Relaxed structures: Mg3Zn5O8

One point defect at a time was put into Mg3Zn5O8: O vacancy (site 4 of 4); Zn-on-Mg antisite (site 2 of 3). The perfect cell has 32 atoms. Its lattice was held, and the atoms relaxed.

Mg3Zn5O8 (Imm2), relaxed in r2SCAN (VASP):
{"group": "Imm2", "cell": {"a": 6.526, "b": 7.787, "c": 7.788}, "sites": [["Mg", "2a", 0, 0, 0.568], ["Mg", "2a", 0, 0, 0.9301], ["Mg", "2b", 0, 0.5, 0.0703], ["O", "4c", 0.2491, 0, 0.0656], ["O", "4c", 0.2493, 0.5, 0.935], ["O", "4d", 0, 0.1804, 0.7499], ["O", "4d", 0, 0.3165, 0.2474], ["Zn", "2b", 0, 0.5, 0.4324], ["Zn", "8e", 0.2481, 0.3195, 0.7509]]}

A neutral O vacancy (site 4 of 4) in Mg3Zn5O8 (Imm2), 32-atom cell, relaxed in r2SCAN (VASP):
31
Lattice="6.5257 0 0 0 0 -7.7875 0 7.7873 0" pbc="T T T"
O 1.639 3.909 -7.299
O 4.887 3.909 -7.299
Mg 0 7.759 -7.225
Zn 3.263 7.498 -7.114
Zn 1.625 2.495 -5.883
Zn 4.901 2.495 -5.883
Zn 1.778 5.386 -5.905
Zn 4.748 5.386 -5.905
O 0 1.4 -5.835
O 3.263 1.371 -5.838
O 0 6.333 -5.837
O 1.654 3.941 -4.462
O 4.871 3.941 -4.462
Mg 0 7.762 -4.426
Mg 3.263 0.134 -4.337
O 1.623 0.006 -3.361
O 4.902 0.006 -3.361
Zn 0 3.922 -3.428
Mg 3.263 3.902 -3.378
O 3.263 2.479 -1.987
O 0 5.326 -1.953
O 3.263 5.293 -1.967
Zn 1.636 1.401 -1.887
Zn 4.89 1.401 -1.887
O 0 2.481 -1.94
Zn 1.646 6.378 -1.937
Zn 4.88 6.378 -1.937
Mg 0 3.919 -0.556
Mg 3.263 3.884 -0.563
O 1.659 7.76 -0.467
O 4.867 7.76 -0.467

A neutral O vacancy (site 4 of 4) in Mg3Zn5O8 (Imm2), 32-atom cell, relaxed in PBE (VASP):
31
Lattice="6.5885 0 0 0 0 -7.9011 0 7.9102 0" pbc="T T T"
O 1.655 3.968 -7.402
O 4.933 3.968 -7.402
Mg 0 7.888 -7.333
Zn 3.294 7.629 -7.228
Zn 1.64 2.537 -5.964
Zn 4.949 2.537 -5.964
Zn 1.783 5.467 -5.993
Zn 4.805 5.467 -5.993
O 0 1.418 -5.923
O 3.294 1.386 -5.911
O 0 6.453 -5.926
O 1.671 4.004 -4.527
O 4.918 4.004 -4.527
Mg 0 7.889 -4.492
Mg 3.294 0.138 -4.396
Zn 0 3.986 -3.471
O 1.638 0.002 -3.411
O 4.95 0.002 -3.411
Mg 3.294 3.965 -3.427
O 0 2.522 -1.962
O 3.294 2.528 -2.014
O 0 5.399 -1.972
O 3.294 5.369 -1.997
Zn 1.661 6.478 -1.966
Zn 4.928 6.478 -1.966
Zn 1.653 1.421 -1.921
Zn 4.935 1.421 -1.921
Mg 3.294 3.948 -0.569
Mg 0 3.973 -0.562
O 1.669 7.882 -0.483
O 4.92 7.882 -0.483

A neutral Zn-on-Mg antisite (site 2 of 3) in Mg3Zn5O8 (Imm2), 32-atom cell, relaxed in r2SCAN (VASP):
32
Lattice="6.5257 0 0 0 0 -7.7875 0 7.7873 0" pbc="T T T"
Zn 0 0 -7.256
O 1.629 3.894 -7.285
O 4.897 3.894 -7.285
Zn 3.263 0 -7.243
Zn 1.625 2.49 -5.851
Zn 4.901 2.49 -5.851
Zn 1.625 5.297 -5.851
Zn 4.901 5.297 -5.851
O 0 1.419 -5.821
O 3.263 1.427 -5.814
O 0 6.368 -5.821
O 3.263 6.36 -5.814
Mg 0 0 -4.43
Mg 3.263 0 -4.432
O 1.64 3.894 -4.407
O 4.886 3.894 -4.407
O 1.633 0 -3.383
O 4.893 0 -3.383
Zn 0 3.894 -3.375
Mg 3.263 3.894 -3.35
Zn 1.638 1.41 -1.956
Zn 4.888 1.41 -1.956
Zn 1.638 6.377 -1.956
Zn 4.888 6.377 -1.956
O 0 2.47 -1.932
O 3.263 2.487 -1.947
O 0 5.318 -1.932
O 3.263 5.3 -1.947
O 1.636 0 -0.513
O 4.89 0 -0.513
Mg 0 3.894 -0.548
Mg 3.263 3.894 -0.534

A neutral Zn-on-Mg antisite (site 2 of 3) in Mg3Zn5O8 (Imm2), 32-atom cell, relaxed in PBE (VASP):
32
Lattice="6.5885 0 0 0 0 -7.9011 0 7.9102 0" pbc="T T T"
Zn 0 0 -7.357
O 1.645 3.955 -7.39
O 4.944 3.955 -7.39
Zn 3.294 0 -7.347
O 0 1.436 -5.899
O 3.294 1.443 -5.892
Zn 1.641 2.532 -5.939
Zn 4.947 2.532 -5.939
Zn 1.641 5.378 -5.939
Zn 4.947 5.378 -5.939
O 0 6.474 -5.899
O 3.294 6.467 -5.892
Mg 0 0 -4.493
Mg 3.294 0 -4.495
O 1.658 3.955 -4.475
O 4.93 3.955 -4.475
O 1.649 0 -3.43
O 4.94 0 -3.43
Zn 0 3.955 -3.425
Mg 3.294 3.955 -3.399
Zn 1.654 1.431 -1.989
Zn 4.935 1.431 -1.989
O 0 2.516 -1.956
O 3.294 2.535 -1.976
O 0 5.394 -1.956
O 3.294 5.375 -1.976
Zn 1.654 6.479 -1.989
Zn 4.935 6.479 -1.989
Mg 0 3.955 -0.556
O 1.651 0 -0.526
O 4.938 0 -0.526
Mg 3.294 3.955 -0.542
